Relaxed structures: Ti3WCN

The amount of Mo in Ti3WCN was varied, by putting it in place of one W atom in cells of 48 and 30 atoms. In each cell the atoms and the lattice relaxed.

Mo substituting for W in Ti3WCN (Imm2), 12.5% Mo, relaxed in PBE:
{"group": "Cmm2", "cell": {"a": 8.566, "b": 16.575, "c": 8.712}, "sites": [["C", "4c", 0.25, 0.25, 0.9981], ["C", "4d", 0.25, 0.5, 0.9982], ["C", "4e", 0, 0.125, 0.4982], ["C", "4e", 0, 0.3749, 0.4979], ["Mo", "2b", 0, 0.5, 0.519], ["N", "2a", 0, 0, 0.7527], ["N", "2b", 0, 0.5, 0.7543], ["N", "4e", 0, 0.2502, 0.7525], ["N", "8f", 0.2498, 0.3751, 0.2528], ["Ti", "2a", 0, 0, 0.9839], ["Ti", "2b", 0, 0.5, 0.9852], ["Ti", "4c", 0.25, 0.25, 0.2377], ["Ti", "4c", 0.25, 0.25, 0.759], ["Ti", "4d", 0.2488, 0, 0.2378], ["Ti", "4d", 0.2497, 0.5, 0.7591], ["Ti", "4e", 0, 0.125, 0.738], ["Ti", "4e", 0, 0.1253, 0.2589], ["Ti", "4e", 0, 0.2504, 0.9839], ["Ti", "4e", 0, 0.3749, 0.259], ["Ti", "4e", 0, 0.3754, 0.7375], ["Ti", "8f", 0.2499, 0.3744, 0.4839], ["W", "2a", 0, 0, 0.518], ["W", "4e", 0, 0.25, 0.518], ["W", "8f", 0.2496, 0.125, 0.0181]]}

Mo substituting for W in Ti3WCN (Imm2), 20% Mo, relaxed in PBE:
30
Lattice="2.1396 -6.2188 -4.358 -2.1396 6.2188 -4.358 6.4186 2.0729 4.358" pbc="T T T"
C 0 0 -8.701
Ti 0.004 0.003 -6.617
N 2.14 0 -6.574
W 2.14 -4.147 -4.516
Mo 2.14 0 -4.523
C 2.14 -2.074 -4.339
C 2.139 2.074 -4.339
Ti 4.279 -2.089 -4.216
Ti 0 2.089 -4.216
Ti 4.278 2.084 -4.216
Ti 2.139 -2.076 -2.258
Ti 6.419 -2.073 -2.258
Ti 2.14 2.076 -2.258
Ti 2.135 6.216 -2.259
N 4.277 -2.075 -2.202
N 0.002 2.075 -2.202
N 4.279 2.072 -2.203
Ti 4.281 -4.152 -2.068
Ti 4.29 0 -2.072
Ti 4.279 4.146 -2.07
Ti -0.002 4.152 -2.068
W 4.279 -2.072 -0.158
W 4.291 2.073 -0.158
W 4.267 6.219 -0.158
C 4.279 0 0.015
C 4.279 4.146 0.017
Ti 2.14 0 0.13
Ti 6.42 -0.011 0.142
N 6.419 0.001 2.155
Ti 6.408 2.073 2.285
